Relaxed structures: Au2ZnSnSe4

In Au2ZnSnSe4, every Se atom was replaced by S or Te. Each began in the structure of Au2ZnSnSe4, and the atoms and the lattice relaxed within its symmetry.

Au2ZnSnSe4 (I-42m), unstable to distortion according to a learned potential, relaxed in r2SCAN:
{"group": "I-42m", "cell": {"a": 5.835, "c": 12.231}, "sites": [["Au", "4d", 0, 0.5, 0.25], ["Se", "8i", 0.2418, 0.2418, 0.3787], ["Sn", "2a", 0, 0, 0], ["Zn", "2b", 0, 0, 0.5]]}

Au2ZnSnS4 (I-42m), unstable to distortion according to a learned potential, relaxed in r2SCAN:
{"group": "I-42m", "cell": {"a": 5.534, "c": 11.801}, "sites": [["Au", "4d", 0, 0.5, 0.25], ["S", "8i", 0.243, 0.243, 0.3819], ["Sn", "2a", 0, 0, 0], ["Zn", "2b", 0, 0, 0.5]]}

Au2ZnSnS4 (I-42m), held on the lattice of Au2ZnSnSe4, relaxed in r2SCAN:
{"group": "I-42m", "cell": {"a": 5.835, "c": 12.233}, "sites": [["Au", "4d", 0, 0.5, 0.25], ["S", "8i", 0.2473, 0.2473, 0.383], ["Sn", "2a", 0, 0, 0], ["Zn", "2b", 0, 0, 0.5]]}
